Relaxed structures: SnSe2

Biaxial strain was applied to SnSe2 in the (0001) plane. Positive strain is tensile. The atoms and the rest of the lattice relaxed, so that the only stress is the imposed one.

SnSe2 (P-3m1), -2% biaxial strain in the (0001) plane, relaxed in PBE+D3(BJ) (GPAW):
{"group": "P-3m1", "cell": {"a": 3.758, "c": 6.123}, "sites": [["Se", "2d", "1/3", "2/3", 0.2641], ["Sn", "1a", 0, 0, 0]]}

SnSe2 (P-3m1), -1% biaxial strain in the (0001) plane, relaxed in PBE+D3(BJ) (GPAW):
{"group": "P-3m1", "cell": {"a": 3.796, "c": 6.064}, "sites": [["Se", "2d", "1/3", "2/3", 0.2646], ["Sn", "1a", 0, 0, 0]]}

SnSe2 (P-3m1), +1% biaxial strain in the (0001) plane, relaxed in PBE+D3(BJ) (GPAW):
{"group": "P-3m1", "cell": {"a": 3.873, "c": 5.928}, "sites": [["Se", "2d", "1/3", "2/3", 0.2664], ["Sn", "1a", 0, 0, 0]]}

SnSe2 (P-3m1), +2% biaxial strain in the (0001) plane, relaxed in PBE+D3(BJ) (GPAW):
{"group": "P-3m1", "cell": {"a": 3.911, "c": 5.849}, "sites": [["Se", "2d", "1/3", "2/3", 0.2678], ["Sn", "1a", 0, 0, 0]]}

SnSe2 (P-3m1), +2% biaxial strain in the (0001) plane, other dimensions held, relaxed in PBE+D3(BJ) (GPAW):
{"group": "P-3m1", "cell": {"a": 3.911, "c": 5.999}, "sites": [["Se", "2d", "1/3", "2/3", 0.2619], ["Sn", "1a", 0, 0, 0]]}
